Relaxed structures: YLuO3

One point defect at a time was put into YLuO3: Lu vacancy; Y-on-Lu antisite. The perfect cell has 30 atoms. Its lattice was held, and the atoms relaxed.

YLuO3 (R3c), relaxed in r2SCAN+rVV10:
{"group": "R3c", "cell": {"a": 5.697, "c": 14.848}, "sites": [["Lu", "6a", 0, 0, 0.1433], ["O", "18b", 0.0123, 0.2991, 0.2488], ["Y", "6a", 0, 0, 0.3602]]}

A neutral Lu vacancy in YLuO3 (R3c), 30-atom cell, spin-polarized, relaxed in HSE06:
29
Lattice="2.8538 4.9429 0 5.7076 0 0 0 0 -14.9713" pbc="T T T"
Y 5.707 3.253 -14.545
O 3.719 0.198 -13.719
O 1.191 1.585 -13.712
O 3.652 3.09 -13.712
Lu 2.848 4.925 -12.881
Y 2.831 1.635 -12.137
O 4.878 1.465 -11.269
O 7.657 3.505 -11.272
O 4.49 4.903 -11.261
Lu 5.676 3.299 -10.422
Y 5.65 0.014 -9.676
O 6.498 1.875 -8.806
O 3.972 3.295 -8.809
O 6.451 4.73 -8.832
Lu 2.821 1.644 -8.05
Y 5.581 3.262 -7.21
O 4.339 1.669 -6.454
O 2.318 0.36 -6.314
O 1.824 2.77 -6.261
Y 3.118 1.699 -4.596
O 3.837 3.465 -3.644
O 3.957 0.077 -3.502
O 1.068 1.619 -3.5
Lu 5.697 3.416 -2.704
Y 2.842 4.898 -2.199
O 4.893 1.832 -1.174
O 7.415 3.232 -1.214
O 4.868 4.739 -1.152
Lu 2.887 1.613 -0.368

A neutral Lu vacancy in YLuO3 (R3c), 30-atom cell, spin-polarized, relaxed in PBEsol:
29
Lattice="2.8415 4.9215 0 5.6829 0 0 0 0 -14.8248" pbc="T T T"
Y 5.669 3.267 -14.365
O 3.698 0.237 -13.6
O 1.186 1.571 -13.603
O 3.604 3.08 -13.592
Lu 8.506 4.913 -12.766
Y 2.808 1.634 -11.996
O 4.868 1.458 -11.176
O 7.598 3.51 -11.185
O 4.46 4.859 -11.171
Lu 5.643 3.276 -10.303
Y 5.628 0.001 -9.557
O 6.494 1.866 -8.75
O 3.964 3.245 -8.737
O 6.416 4.703 -8.733
Lu 2.805 1.639 -7.91
Y 5.599 3.244 -7.078
O 4.346 1.666 -6.36
O 2.268 0.325 -6.249
O 1.832 2.697 -6.248
Y 2.959 1.685 -4.534
O 3.87 3.433 -3.616
O 3.935 0.029 -3.513
O 1.065 1.643 -3.405
Lu 5.734 3.341 -2.677
Y 0.059 0.03 -2.274
O 4.868 1.847 -1.17
O 7.392 3.3 -1.151
O 4.866 4.703 -1.135
Lu 2.858 1.621 -0.392

A neutral Lu vacancy in YLuO3 (R3c), 30-atom cell, spin-polarized, relaxed in r2SCAN:
29
Lattice="2.854 4.9433 0 5.708 0 0 0 0 -14.9302" pbc="T T T"
Y 5.68 3.242 -14.481
O 3.723 0.2 -13.701
O 1.186 1.557 -13.695
O 3.615 3.084 -13.69
Lu 8.543 4.917 -12.847
Y 2.815 1.627 -12.092
O 4.883 1.467 -11.252
O 7.63 3.507 -11.251
O 4.479 4.875 -11.243
Lu 5.664 3.289 -10.375
Y 5.642 0.007 -9.629
O 6.507 1.877 -8.792
O 3.97 3.276 -8.781
O 6.433 4.734 -8.799
Lu 2.808 1.649 -7.995
Y 5.589 3.274 -7.142
O 4.359 1.645 -6.422
O 2.296 0.373 -6.291
O 1.841 2.758 -6.271
Y 3.045 1.709 -4.557
O 3.901 3.496 -3.69
O 3.96 0.064 -3.51
O 1.117 1.689 -3.383
Lu 5.731 3.406 -2.707
Y 0.045 0.023 -2.274
O 4.884 1.84 -1.178
O 7.438 3.246 -1.216
O 4.883 4.71 -1.139
Lu 2.885 1.588 -0.386

A neutral Lu vacancy in YLuO3 (R3c), 30-atom cell, spin-polarized, relaxed in r2SCAN+rVV10:
29
Lattice="2.8487 4.9342 0 5.6975 0 0 0 0 -14.8482" pbc="T T T"
Y 5.671 3.237 -14.395
O 3.715 0.202 -13.626
O 1.186 1.551 -13.624
O 3.606 3.076 -13.617
Lu 8.527 4.908 -12.777
Y 2.809 1.625 -12.017
O 4.874 1.464 -11.189
O 7.615 3.503 -11.187
O 4.467 4.867 -11.177
Lu 5.651 3.284 -10.315
Y 5.629 0.009 -9.562
O 6.492 1.879 -8.738
O 3.963 3.271 -8.728
O 6.415 4.725 -8.746
Lu 2.799 1.648 -7.952
Y 5.576 3.271 -7.081
O 4.357 1.619 -6.391
O 2.259 0.379 -6.256
O 1.855 2.78 -6.237
Y 3.039 1.701 -4.534
O 3.904 3.494 -3.689
O 3.96 0.052 -3.505
O 1.115 1.679 -3.374
Lu 5.727 3.393 -2.698
Y 0.049 0.02 -2.265
O 4.876 1.836 -1.179
O 7.426 3.245 -1.208
O 4.875 4.698 -1.135
Lu 2.88 1.586 -0.389

A neutral Y-on-Lu antisite in YLuO3 (R3c), 30-atom cell, relaxed in HSE06:
30
Lattice="2.8538 4.9429 0 5.7076 0 0 0 0 -14.9713" pbc="T T T"
Y 5.708 3.295 -14.582
O 3.73 0.222 -13.736
O 1.181 1.602 -13.736
O 3.651 3.12 -13.736
Lu 0 0 -12.83
Y 2.854 1.648 -12.096
O 4.912 1.475 -11.249
O 7.682 3.516 -11.249
O 4.529 4.895 -11.249
Lu 5.708 3.295 -10.336
Y 0 0 -9.614
O 6.583 1.862 -8.755
O 4.029 3.254 -8.755
O 6.511 4.77 -8.755
Lu 2.854 1.648 -7.833
Y 5.708 3.295 -7.122
O 2.014 0.214 -6.253
O 4.515 1.637 -6.253
O 2.032 3.092 -6.253
Y 0 0 -5.353
Y 2.854 1.648 -4.595
O 6.515 1.476 -3.736
O 3.728 3.505 -3.736
O 6.879 4.904 -3.736
Lu 5.708 3.295 -2.829
Y 0 0 -2.101
O 4.834 1.867 -1.25
O 7.382 3.253 -1.25
O 4.907 4.766 -1.25
Lu 2.854 1.648 -0.345

A neutral Y-on-Lu antisite in YLuO3 (R3c), 30-atom cell, relaxed in PBEsol:
30
Lattice="2.8415 4.9215 0 5.6829 0 0 0 0 -14.8248" pbc="T T T"
Y 5.683 3.281 -14.424
O 3.72 0.23 -13.604
O 1.181 1.585 -13.604
O 3.623 3.106 -13.604
Lu 0 0 -12.713
Y 2.841 1.641 -11.964
O 4.902 1.47 -11.145
O 7.642 3.51 -11.145
O 4.505 4.863 -11.145
Lu 5.683 3.281 -10.242
Y 0 0 -9.51
O 6.561 1.862 -8.674
O 4.015 3.23 -8.674
O 6.473 4.751 -8.674
Lu 2.841 1.641 -7.762
Y 5.683 3.281 -7.043
O 2.008 0.22 -6.192
O 4.488 1.629 -6.192
O 2.028 3.072 -6.192
Y 0 0 -5.308
Y 2.841 1.641 -4.533
O 6.478 1.47 -3.698
O 3.717 3.498 -3.698
O 6.853 4.875 -3.698
Lu 5.683 3.281 -2.806
Y 0 0 -2.063
O 4.808 1.868 -1.238
O 7.344 3.23 -1.238
O 4.897 4.746 -1.238
Lu 2.841 1.641 -0.348

A neutral Y-on-Lu antisite in YLuO3 (R3c), 30-atom cell, relaxed in r2SCAN:
30
Lattice="2.854 4.9433 0 5.708 0 0 0 0 -14.9302" pbc="T T T"
Y 5.708 3.296 -14.527
O 3.742 0.23 -13.702
O 1.182 1.588 -13.702
O 3.638 3.126 -13.702
Lu 0 0 -12.798
Y 2.854 1.648 -12.051
O 4.926 1.482 -11.226
O 7.67 3.525 -11.226
O 4.529 4.88 -11.226
Lu 5.708 3.296 -10.311
Y 0 0 -9.581
O 6.596 1.868 -8.738
O 4.028 3.241 -8.738
O 6.5 4.778 -8.738
Lu 2.854 1.648 -7.814
Y 5.708 3.296 -7.097
O 2.014 0.22 -6.239
O 4.511 1.634 -6.239
O 2.037 3.089 -6.239
Y 0 0 -5.341
Y 2.854 1.648 -4.567
O 6.507 1.483 -3.723
O 3.739 3.51 -3.723
O 6.878 4.893 -3.723
Lu 5.708 3.296 -2.818
Y 0 0 -2.078
O 4.824 1.875 -1.246
O 7.381 3.24 -1.246
O 4.92 4.772 -1.246
Lu 2.854 1.648 -0.345

A neutral Y-on-Lu antisite in YLuO3 (R3c), 30-atom cell, relaxed in r2SCAN+rVV10:
30
Lattice="2.8487 4.9342 0 5.6975 0 0 0 0 -14.8482" pbc="T T T"
Y 5.697 3.289 -14.44
O 3.735 0.232 -13.628
O 1.182 1.583 -13.628
O 3.629 3.119 -13.628
Lu 0 0 -12.733
Y 2.849 1.645 -11.979
O 4.919 1.479 -11.166
O 7.655 3.521 -11.166
O 4.518 4.869 -11.166
Lu 5.697 3.289 -10.258
Y 0 0 -9.524
O 6.584 1.867 -8.692
O 4.022 3.233 -8.692
O 6.486 4.768 -8.692
Lu 2.849 1.645 -7.774
Y 5.697 3.289 -7.052
O 2.011 0.221 -6.205
O 4.5 1.631 -6.205
O 2.034 3.082 -6.205
Y 0 0 -5.315
Y 2.849 1.645 -4.534
O 6.493 1.479 -3.703
O 3.732 3.506 -3.703
O 6.867 4.883 -3.703
Lu 5.697 3.289 -2.806
Y 0 0 -2.06
O 4.815 1.874 -1.24
O 7.365 3.233 -1.24
O 4.913 4.762 -1.24
Lu 2.849 1.645 -0.347
